Crystal record: Bi3SbSe3Te3 (Cm)

This crystal was derived from Bi3SbS3Te3 (Cm; itself made from Bi2Te3 by substitution) by replacing S by Se.

PBE+D3(BJ): plane-wave DFT (VASP), gave the structure
HSE06@PBE: hybrid DFT (GPAW), at the PBE+D3(BJ) geometry
PET-MAD-S 1.6+D3(BJ): machine-learned potential, relaxed for itself

Computing times, on virtual CPUs of a shared server
Method | k-points | One run
PBE+D3(BJ) (VASP) | 6×4×6 | not given
r2SCAN+D3(BJ) (VASP) | 6×4×6 | not given
HSE06@PBE (GPAW) | 3×2×3 | 4.3 min on 4 CPUs
PET-MAD-S 1.6+D3(BJ) | n/a | under 1 s on 1 CPU
One run is the wall time to compute the 10-atom cell from scratch, at fixed geometry with those k-points, plus any analysis of its bands, orbitals and charges, which differs between methods.

Spin-orbit coupling is left out of the properties listed below, though the crystal holds Bi and Te.

data_Bi3SbSe3Te3
_symmetry_space_group_name_H-M 'Cm'
_symmetry_Int_Tables_number 8
_cell_length_a 19.769
_cell_length_b 4.238
_cell_length_c 7.338
_cell_angle_alpha 90
_cell_angle_beta 97.13
_cell_angle_gamma 90
loop_
_atom_site_label
_atom_site_fract_x
_atom_site_fract_y
_atom_site_fract_z
Se1 0.1827 0 0.3861
Se2 0.6833 0 0.9028
Se3 0.8162 0 0.6071
Sb1 0.6084 0 0.2013
Te1 0.0034 0 0.0052
Te2 0.305 0 0.0998
Te3 0.5046 0 0.4967
Bi1 0.8935 0 0.3041
Bi2 0.3973 0 0.7941
Bi3 0.1057 0 0.7027

Band gap (eV): PBE+D3(BJ) gives 0.29, HSE06@PBE gives 0.62
Formation energy (eV/atom): PBE+D3(BJ) gives −0.258, PET-MAD-S 1.6+D3(BJ) gives −0.302
Volume per atom (Å³): PBE+D3(BJ) gives 30.50, PET-MAD-S 1.6+D3(BJ) gives 31.39
Bulk modulus (GPa): PET-MAD-S 1.6+D3(BJ) gives 31

The PBE+D3(BJ) gap is so narrow that the bands may be crossed or inverted.

At 0 K, PET-MAD-S 1.6+D3(BJ) finds no imaginary vibration in a supercell of 80 atoms.